Relaxed structures: V2InC

The amount of Cl in strained V2InC was varied, by putting it in place of one C atom in cells of 32 and 16 atoms. In each cell the atoms and the lattice normal to the strained plane relaxed.

V2InC (P63/mmc), under +1.5% of biaxial strain in the (0001) plane (on the ordered crystal's own axes), relaxed in PBEsol (GPAW):
{"group": "P6_3/mmc", "cell": {"a": 3.029, "c": 13.316}, "sites": [["C", "2a", 0, 0, 0], ["In", "2d", "1/3", "2/3", 0.75], ["V", "4f", "1/3", "2/3", 0.0779]]}

V2InC (P63/mmc), under +1.5% of biaxial strain in the (0001) plane (on the ordered crystal's own axes), relaxed in LAK (VASP):
{"group": "P6_3/mmc", "cell": {"a": 3.029, "c": 13.754}, "sites": [["C", "2a", 0, 0, 0], ["In", "2d", "1/3", "2/3", 0.75], ["V", "4f", "1/3", "2/3", 0.0777]]}

Cl substituting for C in V2InC (P63/mmc), under +1.5% of biaxial strain in the (0001) plane (on the ordered crystal's own axes), 12.5% Cl, relaxed in PBEsol (GPAW):
{"group": "P-3m1", "cell": {"a": 6.058, "c": 13.452}, "sites": [["C", "1b", 0, 0, 0.5], ["C", "3e", 0, 0.5, 0], ["C", "3f", 0, 0.5, 0.5], ["Cl", "1a", 0, 0, 0], ["In", "2d", "1/3", "2/3", 0.2561], ["In", "6i", 0.1673, 0.3345, 0.7487], ["V", "2d", "1/3", "2/3", 0.5772], ["V", "2d", "1/3", "2/3", 0.9219], ["V", "6i", 0.1663, 0.3326, 0.423], ["V", "6i", 0.181, 0.3619, 0.083]]}

Cl substituting for C in V2InC (P63/mmc), under +1.5% of biaxial strain in the (0001) plane (on the ordered crystal's own axes), 25% Cl, spin-polarized, relaxed in PBEsol (GPAW):
16
Lattice="-1.5145 -2.6232 0 3.029 0 0 0 0 28.0655" pbc="T T T"
Cl 0 0 0
V 1.515 -0.874 1.808
In 0 -1.749 4.043
V 1.515 -0.874 6.342
C 0 0 7.375
V 0 -1.749 8.413
In 1.515 -0.874 10.704
V 0 -1.749 12.997
C 0 0 14.033
V 1.515 -0.874 15.069
In 0 -1.749 17.361
V 1.515 -0.874 19.653
C 0 0 20.69
V 0 -1.749 21.724
In 1.515 -0.874 24.022
V 0 -1.749 26.258
